Relaxed structures: Cd2SeTe

One point defect at a time was put into Cd2SeTe: Te-on-Se antisite; Se-on-Cd antisite (next to 1 Se and 3 Te). The perfect cell has 36 atoms. Its lattice was held, and the atoms relaxed.

A neutral Te-on-Se antisite in Cd2SeTe (P3m1), 36-atom cell, relaxed in PBE (VASP):
{"group": "R3m", "cell": {"a": 13.596, "c": 22.257}, "sites": [["Cd", "3a", 0, 0, 0.0536], ["Cd", "3a", 0, 0, 0.3937], ["Cd", "3a", 0, 0, 0.7278], ["Cd", "9b", 0.1018, 0.5509, 0.8863], ["Cd", "9b", 0.1106, 0.5553, 0.5502], ["Cd", "9b", 0.1108, 0.2217, 0.551], ["Cd", "18c", 0.0008, 0.3336, 0.7279], ["Se", "3a", 0, 0, 0.5147], ["Se", "3a", 0, 0, 0.8484], ["Se", "18c", 0.0002, 0.3352, 0.1816], ["Te", "3a", 0, 0, 0.1807], ["Te", "9b", 0.1084, 0.5542, 0.6783], ["Te", "9b", 0.1098, 0.5549, 0.0145], ["Te", "9b", 0.111, 0.222, 0.6799]]}

A neutral Se-on-Cd antisite (next to 1 Se and 3 Te) in Cd2SeTe (P3m1), 36-atom cell, relaxed in PBE (VASP):
{"group": "R3m", "cell": {"a": 13.596, "c": 22.257}, "sites": [["Cd", "3a", 0, 0, 0.3976], ["Cd", "3a", 0, 0, 0.728], ["Cd", "9b", 0.1048, 0.2096, 0.2204], ["Cd", "9b", 0.1086, 0.5543, 0.5474], ["Cd", "9b", 0.1102, 0.5551, 0.2181], ["Cd", "18c", 0.0027, 0.3357, 0.3978], ["Se", "3a", 0, 0, 0.0187], ["Se", "3a", 0, 0, 0.178], ["Se", "3a", 0, 0, 0.518], ["Se", "3a", 0, 0, 0.8483], ["Se", "18c", 0.0007, 0.3369, 0.8505], ["Te", "9b", 0.1008, 0.5504, 0.6763], ["Te", "9b", 0.1104, 0.5552, 0.3474], ["Te", "9b", 0.111, 0.222, 0.3495]]}
